Crystal record: CdSc2O (R3m)

This crystal was derived from MgSc2O (R3m) by replacing Mg by Cd.

How was it computed?
Structure relaxed by PBEsol in our DFT code. Relaxed separately: the machine-learned potential MACE-MPA-0.

Computing times, on virtual CPUs of a shared AMD EPYC server
Method | k-points | One run
PBEsol (our DFT code) | 12×12×12 | 40 s on 1 CPU
r2SCAN (our DFT code) | 12×12×12 | 51 s on 1 CPU
mBEEF (VASP) | 12×12×12 | not given
HSE06 (our DFT code) | 10×10×10 | 56 s on 6 CPUs
HSE03 (our DFT code) | 10×10×10 | 38 s on 6 CPUs
RPA@r2SCAN (VASP) | n/a | not given
MACE-MPA-0 | n/a | under 1 s on 1 CPU
One run is the wall time to compute the 4-atom cell from scratch, at fixed geometry with those k-points, plus any analysis of its bands, orbitals and charges, which differs between methods. The RPA's time for a cell covers about twenty starts of its program, on the primitive cell and several k-meshes, which count as one run.

PBEsol: This metal's shear constants change too much with the k-mesh or smearing to give. The plasma energy is the unscreened one, from the bands' slopes on the Fermi surface, which was sampled on a fine grid of its own, and not on the k-mesh. It is not the plasmon's energy, which is shifted by transitions between bands. Among metals that have been measured, Drude fits to optical data mostly come within 10% of such values for simple and noble metals. They are up to about 40% lower for transition metals and their compounds, and lower still for strongly correlated ones. The mean over directions is a root mean square, and can be far from the value in any one direction: here the values in the basal plane and along c differ by a factor of up to 2.2. The resistivity is only the part that phonons cause in a perfect, ordered crystal, by the Boltzmann equation with harmonic phonons and no thermal expansion. In tests, half of 74 compounds measured 1.1 to 2 times r2SCAN's value, or 1.2 to 2.1 times PBEsol's, in part from their defects. A quarter measured more, carbides often several times as much, and a few about a third less than was computed. Oxides are less sure: in IrO₂, both functionals give only about a quarter of a clean crystal's value. The mean over directions is the inverse of the mean conductivity, and is near a polycrystal's value.

Where are the atoms?
data_CdSc2O
_symmetry_space_group_name_H-M 'R3m'
_symmetry_Int_Tables_number 160
_cell_length_a 3.196
_cell_length_b 3.196
_cell_length_c 21.997
_cell_angle_alpha 90
_cell_angle_beta 90
_cell_angle_gamma 120
loop_
_atom_site_label
_atom_site_fract_x
_atom_site_fract_y
_atom_site_fract_z
O1 0 0 0.616
Cd1 0 0 0.4471
Sc1 0 0 0.0018
Sc2 0 0 0.2263

What does the calculation predict?
Property | Method and value
Formation energy (eV/atom) | PBEsol gives −1.621, MACE-MPA-0 gives −1.624
Volume per atom (Å³) | PBEsol gives 16.21, MACE-MPA-0 gives 16.98
Resistivity from phonons at 300 K (mean over directions), in μΩ cm | PBEsol gives 50.7
Drude plasma energy (mean over directions), in eV | PBEsol gives 3.19

It has no band gap in PBEsol, and the states at the Fermi level are mainly Sc d. It has none in HSE06 or HSE03 either.

What is known of its stability?
At 0 K, PBEsol finds no imaginary vibration in a supercell of 500 atoms. The RPA's numerical error is about 5 meV per atom in a crystal with a clear gap and 15 in one without, or at times three times that, so it doesn't resolve smaller differences. In RPA@r2SCAN (VASP), at the PBEsol geometry and so with some strain energy, this crystal's formation energy from the elements is −1.586 eV/atom.